Relaxed structures from a DFT study of interstitial Cl in Ga2O3 (C2/m)

They can include metastable forms and reference structures, such as a clean host or a free molecule. Learned potentials proposed many of the starting structures, and made any amorphous part.

A periodic cell (ClGa64O96, charge +1), relaxed in r2SCAN:
161
Lattice="0 -12.1589 0 10.8679 0 5.6456 -2.7772 -6.0795 11.2817" pbc="T T T"
Ga 0.53 -9.077 1.404
O -0.3 -4.547 1.383
O -0.295 -1.513 1.379
Ga 0.695 -12.157 1.694
Ga 0.724 -6.045 1.667
Ga 0.699 -3.031 1.664
O 3.671 -7.572 2.146
O 3.945 -10.678 2.244
O 3.557 -4.551 2.208
O 3.564 -1.506 2.2
Cl 2.353 -9.867 2.825
O 0.777 -9.069 3.395
O 1.173 -6.091 3.444
O 1.182 -3.047 3.434
O 1.068 -12.185 3.498
Ga 4.043 -7.599 3.95
Ga 4.038 -4.566 3.978
Ga 4.014 -1.552 3.977
Ga 4.2 -10.68 4.219
O 5.082 -12.244 4.317
O 5.069 -9.092 4.306
O 5.032 -6.085 4.265
O 5.037 -3.05 4.26
Ga 0.785 -13.721 4.617
Ga 6.989 -12.19 4.595
Ga 6.977 -9.107 4.598
Ga 6.938 -6.063 4.594
Ga 0.811 -4.559 4.588
Ga 6.948 -3.044 4.602
Ga 0.675 -10.732 4.746
Ga 0.754 -7.548 4.657
O 2.671 -7.654 5.235
O 2.688 -13.685 5.286
O 8.837 -12.162 5.292
O 8.841 -9.116 5.292
O 8.815 -6.062 5.29
O 2.697 -4.577 5.281
O 8.841 -3.041 5.296
O 2.705 -10.697 5.365
O 6.764 -10.641 5.998
O 0.626 -9.151 5.996
O 6.767 -7.597 5.997
O 0.64 -6.082 6.012
O 6.764 -4.558 5.992
O 0.641 -3.056 5.99
O 6.79 -1.536 5.998
O 0.617 -12.196 6.052
Ga 2.533 -12.177 6.723
Ga 8.626 -10.651 6.693
Ga 2.53 -9.148 6.701
Ga 8.614 -7.566 6.695
Ga 2.538 -6.086 6.676
Ga 8.657 -4.554 6.686
Ga 2.538 -3.054 6.677
Ga 8.667 -1.535 6.694
O -1.706 -13.691 7.029
O 4.452 -12.163 7.032
O 10.534 -10.667 6.982
O -1.694 -10.636 7.035
O 4.441 -9.139 7.02
O -1.68 -7.591 7.037
O 10.522 -7.509 6.968
O 4.436 -6.09 7.002
O -1.697 -4.561 7.023
O 4.443 -3.044 7.01
Ga -0.696 -15.203 7.293
Ga 5.454 -13.688 7.301
Ga -0.732 -12.169 7.34
Ga 5.456 -10.649 7.338
Ga -0.704 -9.118 7.332
Ga 5.43 -7.61 7.303
Ga -0.696 -6.068 7.33
Ga 5.436 -4.567 7.301
O 2.174 -13.699 7.837
O 8.285 -12.173 7.844
O 8.325 -9.112 7.843
O 2.168 -7.611 7.821
O 2.168 -4.57 7.833
O 2.15 -10.649 7.873
O 8.269 -6.059 7.853
O 8.296 -3.047 7.85
O -0.187 -15.19 9.049
O 5.923 -13.681 9.076
O -0.211 -12.14 9.089
O 5.951 -10.636 9.095
O -0.205 -9.109 9.093
O 5.919 -7.603 9.073
O -0.207 -6.069 9.102
O 5.909 -4.567 9.073
Ga 2.693 -13.67 9.587
Ga 8.734 -12.196 9.618
Ga 2.658 -10.635 9.631
Ga 8.762 -9.118 9.626
Ga 2.655 -7.611 9.595
Ga 8.742 -6.069 9.623
Ga 2.666 -4.562 9.594
Ga 8.761 -3.062 9.623
O 3.655 -15.203 9.892
O 9.746 -13.703 9.927
O 3.667 -12.147 9.897
O 3.658 -9.118 9.902
O 9.731 -7.583 9.942
O 3.641 -6.089 9.89
O 9.772 -4.571 9.913
O 9.698 -10.669 9.95
Ga -0.567 -16.691 10.221
Ga 5.561 -15.203 10.233
Ga -0.569 -13.662 10.201
Ga 5.566 -12.16 10.243
Ga -0.576 -10.626 10.249
Ga 5.567 -9.115 10.244
Ga -0.576 -7.593 10.249
Ga 5.55 -6.083 10.234
O 1.336 -16.688 10.929
O 7.435 -15.211 10.933
O 1.345 -13.645 10.876
O 7.434 -12.166 10.948
O 1.321 -10.623 10.934
O 7.445 -9.111 10.946
O 1.321 -7.594 10.914
O 7.43 -6.077 10.942
O -0.744 -15.143 11.555
O 5.394 -13.671 11.624
O -0.726 -12.153 11.64
O 5.394 -10.626 11.638
O -0.736 -9.101 11.644
O 5.398 -7.601 11.63
O 5.383 -4.568 11.625
O -0.712 -6.024 11.689
Ga 1.284 -15.111 12.187
Ga 7.262 -13.677 12.329
Ga 1.177 -12.118 12.307
Ga 7.268 -10.634 12.339
Ga 1.15 -9.118 12.337
Ga 7.278 -7.596 12.338
Ga 1.204 -6.125 12.27
Ga 7.261 -4.564 12.327
O 3.132 -15.169 12.623
O 3.084 -12.135 12.644
O 3.095 -6.092 12.634
O 3.056 -9.106 12.658
Ga 4.068 -16.719 12.947
Ga 4.067 -10.616 12.947
Ga 4.084 -7.607 12.948
Ga 4.094 -13.642 12.954
O 6.875 -15.201 13.475
O 6.906 -12.157 13.496
O 6.919 -9.112 13.499
O 6.91 -6.076 13.499
O 4.506 -16.725 14.729
O 4.542 -13.664 14.729
O 4.532 -10.63 14.72
O 4.559 -7.617 14.717
Ga 7.37 -15.19 15.232
Ga 7.376 -12.151 15.272
Ga 7.394 -9.113 15.27
Ga 7.398 -6.07 15.27
O 8.378 -13.677 15.538
O 8.387 -16.698 15.551
O 8.387 -10.636 15.561
O 8.393 -7.589 15.569

A periodic cell (ClGa64O96, atomic moments summing to 0.9 μB), relaxed in r2SCAN:
161
Lattice="0 -12.1589 0 10.8679 0 5.6456 -2.7772 -6.0795 11.2817" pbc="T T T"
O -0.107 -1.338 1.05
O -0.312 -4.608 1.315
O -0.285 -10.59 1.381
O -0.298 -7.597 1.373
Ga 0.798 -12.052 1.666
Ga 0.723 -9.086 1.678
Ga 0.71 -6.083 1.668
Ga 0.527 -2.982 1.669
O 3.548 -10.648 2.212
O 3.53 -7.608 2.201
O 3.527 -4.562 2.213
O 3.535 -1.506 2.216
O 1.174 -6.072 3.441
O 1.109 -2.995 3.432
O 1.164 -12.125 3.453
O 1.182 -9.1 3.453
Ga 4.024 -10.651 3.984
Ga 3.994 -7.621 3.973
Ga 4.024 -4.567 3.975
Ga 4.029 -1.526 3.98
O 4.997 -6.103 4.226
O 5.029 -12.17 4.282
O 5.014 -9.127 4.268
O 5.028 -3.046 4.258
Ga 6.897 -6.112 4.547
Ga 0.846 -13.637 4.626
O -1.067 -13.523 4.587
Ga 6.932 -12.164 4.608
Ga 0.803 -10.611 4.62
Ga 6.919 -9.133 4.607
Ga 0.792 -7.587 4.607
Ga 0.833 -4.549 4.588
Ga 6.928 -3.067 4.606
O 8.838 -12.123 5.249
O 8.822 -6.15 5.221
O 2.699 -13.675 5.293
O 2.699 -10.633 5.298
O 8.827 -9.133 5.292
O 2.678 -7.606 5.294
O 2.693 -4.551 5.285
O 8.83 -3.074 5.34
O 6.704 -4.664 5.896
O 0.669 -12.119 6.033
O 6.772 -10.652 6.009
O 0.625 -9.111 6.005
O 6.761 -7.628 5.985
O 0.638 -6.074 6
O 0.639 -3.04 6.016
O 6.828 -1.525 6.033
Ga 8.704 -4.721 6.521
Ga 8.791 -1.392 6.609
Ga 2.534 -12.145 6.707
Ga 8.671 -10.612 6.697
Ga 2.518 -9.122 6.694
Ga 8.661 -7.654 6.672
Ga 2.503 -6.099 6.695
Ga 2.523 -3.038 6.7
O 4.441 -12.17 7.014
O -1.705 -10.648 7.013
O 4.428 -9.136 7.019
O -1.699 -7.598 6.984
O 4.407 -6.138 6.972
O -1.696 -4.547 7.03
O 4.437 -3.033 6.974
O -1.715 -13.688 7.138
Ga -0.679 -15.196 7.344
Ga 5.444 -13.683 7.311
Ga -0.694 -12.162 7.308
Ga 5.43 -10.648 7.309
Ga -0.713 -9.123 7.315
Ga 5.436 -7.628 7.303
Ga -0.705 -6.08 7.304
Ga 5.354 -4.602 7.258
O 2.162 -13.674 7.846
O 8.318 -6.146 7.804
O 2.199 -4.569 7.849
O 8.345 -12.125 7.852
O 2.167 -10.631 7.859
O 8.274 -9.124 7.86
O 2.141 -7.616 7.851
O 9.392 -2.533 8.024
Cl 7.458 -3.508 8.129
O -0.174 -15.199 9.1
O 5.824 -13.667 9.111
O -0.223 -12.148 9.088
O 5.902 -10.645 9.081
O -0.229 -9.123 9.085
O 5.887 -7.609 9.082
O -0.216 -6.096 9.073
O 5.515 -4.624 9.121
Ga 2.607 -13.658 9.624
Ga 8.776 -12.112 9.638
Ga 2.61 -10.635 9.637
Ga 8.76 -9.086 9.628
Ga 2.587 -7.637 9.628
Ga 8.749 -6.052 9.594
Ga 2.671 -4.573 9.626
O 3.58 -15.169 9.944
O 3.61 -12.146 9.924
O 9.769 -10.593 9.917
O 3.623 -9.128 9.919
O 9.756 -7.567 9.9
Ga 8.955 -2.947 9.869
O 3.565 -6.138 9.98
O 9.789 -4.571 9.957
Ga -0.545 -16.724 10.232
Ga -0.574 -13.673 10.246
Ga 5.53 -9.129 10.232
Ga 5.47 -15.192 10.287
Ga 5.519 -12.152 10.252
Ga -0.6 -10.63 10.257
Ga -0.614 -7.612 10.263
Ga 5.477 -6.125 10.281
O 1.336 -16.712 10.936
O 1.297 -13.663 10.945
O 7.416 -12.153 10.927
O 1.284 -10.63 10.946
O 7.419 -9.11 10.928
O 1.273 -7.628 10.948
O 7.403 -6.047 10.895
O 7.438 -15.174 10.985
O -0.74 -15.199 11.637
O -0.754 -12.162 11.636
O 5.361 -10.635 11.631
O -0.69 -6.033 11.612
O 5.362 -13.68 11.655
O -0.812 -9.128 11.655
O 5.365 -7.607 11.655
O 5.363 -4.545 11.667
Ga 1.135 -15.204 12.327
Ga 7.256 -13.684 12.35
Ga 1.125 -12.157 12.337
Ga 7.254 -10.64 12.319
Ga 1.078 -9.117 12.345
Ga 7.262 -7.598 12.32
Ga 1.162 -6.08 12.32
Ga 7.253 -4.547 12.338
O 3.033 -15.203 12.675
O 3.032 -12.154 12.668
O 3.013 -9.116 12.673
O 3.049 -6.085 12.703
Ga 4.021 -13.678 12.947
Ga 4.026 -10.628 12.937
Ga 4.034 -16.714 12.975
Ga 4.031 -7.615 12.971
O 6.879 -15.202 13.518
O 6.88 -12.16 13.475
O 6.88 -9.125 13.474
O 6.896 -6.076 13.469
O 4.512 -16.725 14.739
O 4.506 -13.706 14.713
O 4.535 -10.644 14.699
O 4.53 -7.618 14.745
Ga 7.408 -12.187 15.223
Ga 7.358 -9.138 15.242
Ga 7.411 -6.075 15.23
Ga 7.395 -15.214 15.274
O 8.377 -7.62 15.424
O 8.405 -16.724 15.549
O 8.36 -10.65 15.53
O 8.388 -13.696 15.569

A periodic cell (ClGa32O48, charge +1), relaxed in HSE06:
81
Lattice="7.5168 1.5199 -5.6385 -6.1282 7.5993 -0.0024 4.7396 7.5993 5.6432" pbc="T T T"
O 3.424 6.1 -5.282
Ga 5.28 3.031 -4.609
Ga 5.271 6.11 -4.598
O 7.183 3.011 -4.316
O 1.093 7.602 -4.287
Ga 2.072 6.081 -3.996
Ga 2.074 9.118 -3.955
O 4.945 1.507 -3.46
O 4.995 4.571 -3.464
O 4.939 7.632 -3.438
Cl 3.739 11.421 -2.823
O 8.31 4.605 -2.265
O 2.602 3.05 -2.223
O 2.546 6.088 -2.228
O 8.708 7.586 -2.213
O 2.437 9.094 -2.151
Ga 5.47 4.569 -1.705
Ga -0.722 6.057 -1.694
Ga 5.395 7.601 -1.669
Ga -0.736 9.087 -1.694
O 0.286 4.556 -1.407
O 6.401 6.105 -1.367
O 0.248 7.576 -1.38
O 0.225 10.606 -1.355
Ga 5.604 10.619 -1.425
O 6.472 9.054 -1.325
O 6.464 12.203 -1.338
Ga 2.197 1.551 -1.054
Ga 2.209 4.576 -1.093
Ga 8.378 9.11 -1.054
Ga 8.291 6.136 -1.002
Ga 2.16 7.565 -1.03
Ga 2.072 10.545 -0.904
O 4.119 4.601 -0.413
O -2.056 6.099 -0.382
O 4.077 7.617 -0.36
O 10.225 9.112 -0.369
O 4.08 13.635 -0.426
O -2.038 9.145 -0.344
O 4.106 10.59 -0.297
O 2.026 3.104 0.273
O 2.054 6.076 0.345
O 2.042 12.145 0.326
O 8.188 7.599 0.366
O -4.079 7.658 0.405
O 2.015 9.088 0.401
O 8.16 10.646 0.354
Ga -2.07 10.74 0.895
Ga 3.972 6.125 1.014
Ga -2.162 7.564 0.989
Ga 3.935 12.143 1.033
Ga 3.939 15.189 1.031
Ga 3.927 9.117 1.075
O -0.34 4.647 1.305
O -0.22 10.686 1.343
Ga 0.52 3.078 1.386
O 5.884 6.116 1.367
O -0.273 7.594 1.36
O 5.847 9.135 1.39
O 5.838 12.152 1.366
Ga 0.737 6.098 1.655
Ga 6.853 7.635 1.678
Ga 0.667 9.126 1.693
Ga 6.844 10.647 1.675
Ga 0.742 12.204 1.678
O 3.694 4.598 2.137
O 3.588 7.606 2.21
O -2.201 9.104 2.245
O 3.529 10.644 2.203
O 3.57 13.665 2.168
O 1.144 9.127 3.45
O 1.191 12.188 3.445
O 1.173 15.227 3.457
Ga 4.023 10.646 3.949
Ga -2.068 12.177 3.937
Ga 4.057 7.614 3.98
O 5.031 9.143 4.261
O -1.089 13.694 4.271
Ga 0.85 10.665 4.595
Ga 0.805 13.703 4.595
O 2.712 10.652 5.276

A periodic cell (ClGa32O48, net moment 1 μB), relaxed in HSE06:
81
Lattice="7.5168 1.5199 -5.6385 -6.1282 7.5993 -0.0024 4.7396 7.5993 5.6432" pbc="T T T"
O 3.437 6.057 -5.266
Ga 5.293 2.987 -4.601
Ga 5.314 5.994 -4.608
O 7.208 3.004 -4.336
O 1.052 7.512 -4.333
Ga 8.217 4.504 -3.989
Ga 2.079 6.027 -3.999
Ga 1.992 9.044 -4.025
O 4.968 1.458 -3.463
O 4.944 4.507 -3.459
O 5.013 7.506 -3.482
Cl 4.088 10.127 -3.17
O 2.575 3 -2.178
O 2.502 6.055 -2.211
O 8.656 7.577 -2.222
O 2.147 9.02 -2.166
O 2.429 12.128 -2.191
Ga 5.413 4.567 -1.698
Ga -0.723 5.998 -1.723
Ga 5.39 7.602 -1.687
Ga -0.725 9.061 -1.688
O 0.284 4.51 -1.371
O 6.38 6.085 -1.381
O 0.197 10.618 -1.446
Ga 5.582 10.692 -1.405
O 0.186 7.515 -1.338
O 6.42 9.082 -1.325
Ga 2.186 4.537 -1.06
Ga 8.298 6.063 -1.064
Ga 8.331 9.097 -1.065
O 6.429 12.275 -1.09
Ga 2.192 1.477 -1.036
Ga 2.104 7.544 -1.004
Ga 2.07 10.601 -1.003
O 4.073 4.593 -0.399
O -2.059 5.988 -0.427
O 4.038 7.62 -0.393
O 10.197 9.11 -0.392
O 4.062 13.666 -0.4
O -2.044 9.054 -0.315
O 4.065 10.632 -0.311
O -4.171 7.475 0.247
O 8.152 7.59 0.343
O 2.052 12.181 0.327
O 2.084 3.01 0.38
O 2.024 6.053 0.355
O 1.959 9.107 0.391
O 8.148 10.604 0.378
Ga -2.153 7.413 0.864
Ga -2.094 10.758 0.946
Ga 3.922 6.122 1.032
Ga 3.91 12.123 1.031
Ga 3.889 15.142 1.009
Ga 3.848 9.129 1.054
O -0.138 10.786 1.098
O -0.284 4.502 1.339
O -0.312 7.533 1.337
O 5.83 6.124 1.353
O 5.794 9.137 1.377
O 5.801 12.112 1.465
Ga 0.685 6.032 1.649
Ga 6.811 7.639 1.641
Ga 0.755 12.248 1.645
Ga 0.52 9.156 1.673
Ga 6.83 10.616 1.702
O 3.602 4.596 2.176
O 3.548 7.61 2.192
O 3.517 10.632 2.224
O 3.53 13.63 2.17
O -1.56 9.6 2.373
O 1.066 9.133 3.433
O 1.12 12.153 3.425
O 1.174 15.194 3.402
Ga 4.023 7.598 3.957
Ga 4.03 10.604 3.972
Ga -2.109 12.162 3.954
O 5.032 9.101 4.247
O -1.131 13.68 4.21
Ga 0.823 10.646 4.613
Ga 0.756 13.655 4.55
O 2.688 10.601 5.264

A periodic cell (ClGa32O48, charge -1), relaxed in HSE06:
81
Lattice="7.5168 1.5199 -5.6385 -6.1282 7.5993 -0.0024 4.7396 7.5993 5.6432" pbc="T T T"
O 3.419 6.086 -5.249
Ga 5.278 3.043 -4.6
Ga 5.302 6.1 -4.598
O 7.16 3.005 -4.337
O 1.064 7.568 -4.325
Ga 8.159 4.521 -3.999
Ga 2.064 6.073 -3.967
Ga 2.04 9.094 -3.979
O 4.917 1.501 -3.48
O 4.963 4.583 -3.449
O 5.007 7.672 -3.449
Cl 3.798 10.669 -3.265
O 2.567 3.017 -2.228
O 2.524 6.064 -2.198
O 8.656 7.597 -2.198
O 8.295 4.641 -2.142
O 2.267 8.999 -2.139
Ga 5.456 4.575 -1.681
Ga -0.76 6.027 -1.706
Ga -0.746 9.081 -1.716
Ga 5.358 7.64 -1.647
Ga 5.534 10.655 -1.645
O 0.2 7.543 -1.468
O 0.268 4.546 -1.416
O 0.209 10.601 -1.443
O 6.321 6.14 -1.31
O 6.413 9.094 -1.273
O 6.424 12.217 -1.282
Ga 2.199 4.53 -1.063
Ga 8.329 9.13 -1.061
Ga 2.165 1.524 -1.021
Ga 8.25 6.118 -1.007
Ga 2.081 7.553 -0.972
Ga 2.098 10.614 -1.013
O 4.108 4.558 -0.384
O -2.055 6.063 -0.371
O 4.032 7.624 -0.355
O 10.19 9.112 -0.385
O 4.081 10.64 -0.378
O 4.069 13.687 -0.403
O -2.051 9.11 -0.345
O 1.986 3.091 0.273
O 2.081 6.02 0.348
O -4.143 7.541 0.299
O 8.142 7.611 0.365
O 1.968 9.133 0.396
O 8.144 10.651 0.366
O 2.068 12.204 0.362
Ga 3.954 6.077 1.015
Ga -2.014 7.585 0.998
Ga 3.845 9.124 1.039
Ga -2.018 10.669 0.986
Ga 3.924 12.14 0.998
Ga 3.903 15.179 1.02
O -0.104 7.446 1.108
O -0.118 10.826 1.144
O -0.311 4.54 1.334
O 5.843 6.131 1.405
O 5.783 9.142 1.392
O 5.814 12.156 1.388
Ga 0.764 5.989 1.66
Ga 6.808 7.658 1.675
Ga 0.508 9.136 1.692
Ga 6.8 10.639 1.662
Ga 0.788 12.264 1.69
O 3.616 4.515 2.177
O 3.549 7.577 2.189
O -1.387 9.117 2.169
O 3.544 10.646 2.196
O 3.532 13.652 2.161
O 1.142 9.136 3.438
O 1.178 15.227 3.433
O 1.16 12.196 3.472
Ga 4.011 7.6 3.958
Ga 4.018 10.63 3.962
Ga -2.1 12.175 3.964
O 5.005 9.113 4.233
O -1.118 13.69 4.225
Ga 0.819 10.658 4.602
Ga 0.78 13.712 4.62
O 2.684 10.643 5.267

A periodic cell (ClGa32O48, charge +1), relaxed in DD-RSH-CAM:
81
Lattice="7.5168 1.5199 -5.6385 -6.1282 7.5993 -0.0024 4.7396 7.5993 5.6432" pbc="T T T"
O 3.429 6.099 -5.272
Ga 5.288 3.029 -4.613
Ga 5.276 6.108 -4.605
O 7.19 3.018 -4.321
O 1.101 7.606 -4.292
Ga 2.068 6.083 -3.996
Ga 2.07 9.125 -3.951
O 4.989 1.51 -3.457
O 5.035 4.57 -3.468
O 4.987 7.626 -3.441
Cl 3.739 11.423 -2.823
O 8.335 4.601 -2.254
O 2.557 3.049 -2.222
O 2.502 6.084 -2.221
O 8.661 7.592 -2.213
O 2.403 9.096 -2.145
Ga 5.467 4.572 -1.704
Ga -0.717 6.063 -1.69
Ga 5.411 7.601 -1.666
Ga -0.723 9.094 -1.688
O 0.272 4.558 -1.396
O 6.405 6.1 -1.364
O 0.245 7.579 -1.366
Ga 5.588 10.622 -1.442
O 6.462 9.064 -1.319
O 0.227 10.617 -1.347
O 6.457 12.196 -1.333
Ga 2.192 1.55 -1.05
Ga 2.195 4.573 -1.089
Ga 8.294 6.137 -0.997
Ga 2.162 7.564 -1.028
Ga 8.371 9.109 -1.048
Ga 2.072 10.543 -0.893
O 4.111 4.594 -0.421
O -2.064 6.101 -0.389
O 4.078 7.61 -0.37
O 10.218 9.114 -0.382
O -2.04 9.153 -0.355
O 4.076 13.64 -0.432
O 4.11 10.587 -0.289
O 2.022 3.106 0.267
O 2.044 12.139 0.336
O 2.054 6.083 0.354
O 8.194 7.595 0.375
O -4.075 7.654 0.414
O 2.022 9.096 0.409
O 8.171 10.646 0.365
Ga -2.069 10.742 0.887
Ga 3.972 6.126 1.012
Ga -2.164 7.566 0.984
Ga 3.94 12.144 1.031
Ga 3.945 15.195 1.03
Ga 3.939 9.118 1.07
O -0.333 4.635 1.299
O -0.221 10.676 1.333
Ga 0.535 3.076 1.402
O 5.889 6.113 1.352
O -0.274 7.597 1.353
O 5.859 9.135 1.379
O 5.845 12.155 1.355
Ga 0.722 6.096 1.65
Ga 6.847 7.63 1.676
Ga 0.667 9.122 1.692
Ga 6.84 10.649 1.67
Ga 0.728 12.199 1.673
O 3.729 4.598 2.132
O 3.631 7.607 2.205
O -2.22 9.107 2.235
O 3.575 10.644 2.201
O 3.611 13.669 2.166
O 1.144 12.186 3.444
O 1.102 9.126 3.455
O 1.132 15.225 3.459
Ga -2.066 12.169 3.935
Ga 4.064 7.611 3.981
Ga 4.028 10.644 3.953
O 5.025 9.14 4.272
O -1.097 13.687 4.277
Ga 0.843 10.666 4.6
Ga 0.798 13.701 4.597
O 2.702 10.649 5.264

A periodic cell (ClGa32O48, net moment 1 μB), relaxed in DD-RSH-CAM:
81
Lattice="7.5168 1.5199 -5.6385 -6.1282 7.5993 -0.0024 4.7396 7.5993 5.6432" pbc="T T T"
O 3.442 6.046 -5.255
Ga 5.303 2.982 -4.609
Ga 5.322 5.988 -4.613
O 7.218 3.001 -4.33
O 1.063 7.516 -4.335
Ga 8.215 4.505 -3.988
Ga 2.071 6.027 -3.999
Ga 1.996 9.045 -4.012
O 5.007 1.458 -3.465
O 4.989 4.502 -3.463
O 5.052 7.499 -3.49
Cl 4.083 10.103 -3.177
O 2.533 3.001 -2.175
O 2.464 6.051 -2.208
O 8.615 7.579 -2.216
O 2.398 12.123 -2.185
O 2.105 9.019 -2.149
Ga 5.42 4.567 -1.698
Ga -0.722 5.997 -1.723
Ga 5.397 7.6 -1.69
Ga -0.713 9.059 -1.687
O 0.275 4.51 -1.375
O 6.376 6.084 -1.375
O 0.184 10.62 -1.407
Ga 5.572 10.691 -1.41
O 0.176 7.509 -1.324
O 6.411 9.088 -1.327
Ga 2.174 4.536 -1.054
Ga 8.295 6.061 -1.057
Ga 8.323 9.099 -1.055
O 6.425 12.27 -1.116
Ga 2.186 1.473 -1.038
Ga 2.095 7.542 -1.002
Ga 2.06 10.597 -0.999
O 4.068 4.587 -0.413
O -2.063 5.989 -0.438
O 4.033 7.614 -0.406
O 10.194 9.112 -0.404
O 4.057 13.672 -0.414
O -2.052 9.054 -0.33
O 4.063 10.633 -0.316
O -4.165 7.469 0.247
O 2.055 12.183 0.342
O 2.085 3.016 0.385
O 2.026 6.06 0.364
O 8.16 7.592 0.352
O 1.972 9.111 0.407
O 8.156 10.604 0.393
Ga -2.147 7.406 0.849
Ga -2.093 10.769 0.929
Ga 3.928 6.129 1.025
Ga 3.861 9.133 1.049
Ga 3.913 12.119 1.029
Ga 3.901 15.144 1.002
O -0.141 10.778 1.142
O -0.273 4.503 1.33
O 5.839 6.123 1.344
O -0.31 7.544 1.341
O 5.804 9.137 1.365
O 5.809 12.111 1.436
Ga 0.675 6.037 1.649
Ga 6.808 7.639 1.635
Ga 0.541 9.153 1.674
Ga 6.825 10.617 1.701
Ga 0.751 12.247 1.65
O 3.634 4.606 2.166
O 3.589 7.615 2.186
O 3.553 10.631 2.221
O 3.572 13.63 2.161
O -1.579 9.614 2.363
O 1.035 9.133 3.444
O 1.097 12.16 3.435
O 1.141 15.194 3.399
Ga -2.105 12.166 3.95
Ga 4.031 7.599 3.958
Ga 4.033 10.603 3.975
O -1.136 13.68 4.216
O 5.025 9.102 4.258
Ga 0.814 10.649 4.622
Ga 0.748 13.662 4.556
O 2.683 10.603 5.256

A periodic cell (ClGa32O48, charge -1), relaxed in DD-RSH-CAM:
81
Lattice="7.5168 1.5199 -5.6385 -6.1282 7.5993 -0.0024 4.7396 7.5993 5.6432" pbc="T T T"
O 3.427 6.086 -5.24
Ga 5.285 3.042 -4.605
Ga 5.311 6.099 -4.604
O 7.165 3.007 -4.334
O 1.073 7.571 -4.322
Ga 8.16 4.519 -3.989
Ga 2.062 6.074 -3.968
Ga 2.04 9.097 -3.977
O 4.959 1.5 -3.483
O 5.003 4.583 -3.454
O 5.045 7.669 -3.455
Cl 3.79 10.666 -3.254
O 2.526 3.018 -2.228
O 2.481 6.059 -2.193
O 8.621 7.594 -2.194
O 8.269 4.641 -2.13
O 2.229 8.998 -2.134
Ga 5.458 4.577 -1.682
Ga -0.754 6.029 -1.707
Ga -0.736 9.082 -1.716
Ga 5.537 10.657 -1.657
Ga 5.368 7.64 -1.65
O 0.257 4.545 -1.408
O 0.19 7.543 -1.44
O 0.199 10.604 -1.42
O 6.316 6.139 -1.306
O 6.407 9.099 -1.283
O 6.419 12.215 -1.291
Ga 2.187 4.525 -1.055
Ga 8.323 9.129 -1.057
Ga 2.158 1.525 -1.021
Ga 8.245 6.116 -1.001
Ga 2.079 7.552 -0.971
Ga 2.091 10.61 -1.006
O 4.102 4.554 -0.393
O -2.059 6.067 -0.379
O 4.029 7.621 -0.369
O -2.054 9.11 -0.357
O 10.184 9.113 -0.398
O 4.079 10.643 -0.38
O 4.065 13.69 -0.412
O 1.984 3.09 0.274
O -4.144 7.541 0.298
O 2.088 6.02 0.357
O 8.151 7.611 0.373
O 1.973 9.133 0.404
O 8.155 10.649 0.378
O 2.075 12.207 0.376
Ga 3.959 6.077 1.01
Ga -2.002 7.583 0.988
Ga 3.852 9.126 1.029
Ga -2.006 10.672 0.974
Ga 3.931 12.138 0.995
Ga 3.913 15.18 1.013
O -0.102 7.445 1.13
O -0.114 10.822 1.162
O -0.3 4.536 1.331
O 5.85 6.13 1.392
O 5.794 9.141 1.376
O 5.824 12.158 1.372
Ga 0.764 5.985 1.659
Ga 6.804 7.656 1.669
Ga 0.496 9.133 1.697
Ga 6.796 10.64 1.657
Ga 0.783 12.264 1.691
O 3.654 4.517 2.171
O 3.591 7.58 2.182
O -1.401 9.12 2.151
O 3.583 10.644 2.193
O 3.576 13.654 2.157
O 1.103 9.137 3.447
O 1.138 15.227 3.431
O 1.124 12.2 3.477
Ga 4.017 7.6 3.957
Ga 4.022 10.63 3.963
Ga -2.096 12.174 3.962
O 4.996 9.113 4.242
O -1.127 13.689 4.235
Ga 0.813 10.659 4.608
Ga 0.774 13.717 4.624
O 2.677 10.644 5.257
